Relaxed structures: GeSiO4

A uniaxial stress strained GeSiO4 along [100]. Positive strain is tensile. Indices refer to the conventional cell of the ordered crystal (Cmmm). On the tetragonal axes of the simpler crystal in which Si and Ge aren't told apart, [100] is of the type <110>. The atoms and the rest of the lattice relaxed, so that the only stress is the imposed one.

GeSiO4 (Cmmm), -2% uniaxial strain along [100], relaxed in PBE (VASP):
{"group": "Cmmm", "cell": {"a": 6.004, "b": 6.187, "c": 2.822}, "sites": [["Ge", "2a", 0, 0, 0], ["O", "4h", 0.2036, 0, 0.5], ["O", "4i", 0, 0.3144, 0], ["Si", "2c", 0, 0.5, 0.5]]}

GeSiO4 (Cmmm), -1% uniaxial strain along [100], relaxed in PBE (VASP):
{"group": "Cmmm", "cell": {"a": 6.065, "b": 6.194, "c": 2.811}, "sites": [["Ge", "2a", 0, 0, 0], ["O", "4h", 0.2033, 0, 0.5], ["O", "4i", 0, 0.3148, 0], ["Si", "2c", 0, 0.5, 0.5]]}

GeSiO4 (Cmmm), +2% uniaxial strain along [100], relaxed in PBE (VASP):
{"group": "Cmmm", "cell": {"a": 6.219, "b": 6.249, "c": 2.782}, "sites": [["Ge", "2a", 0, 0, 0], ["O", "4g", 0.1837, 0.5, 0], ["O", "4j", 0, 0.2016, 0.5], ["Si", "2c", 0, 0.5, 0.5]]}

GeSiO4 (Cmmm), +2% uniaxial strain along [100], other dimensions held, relaxed in PBE (VASP):
{"group": "Cmmm", "cell": {"a": 6.202, "b": 6.249, "c": 2.801}, "sites": [["Ge", "2a", 0, 0, 0], ["O", "4g", 0.1839, 0.5, 0], ["O", "4j", 0, 0.2017, 0.5], ["Si", "2c", 0, 0.5, 0.5]]}
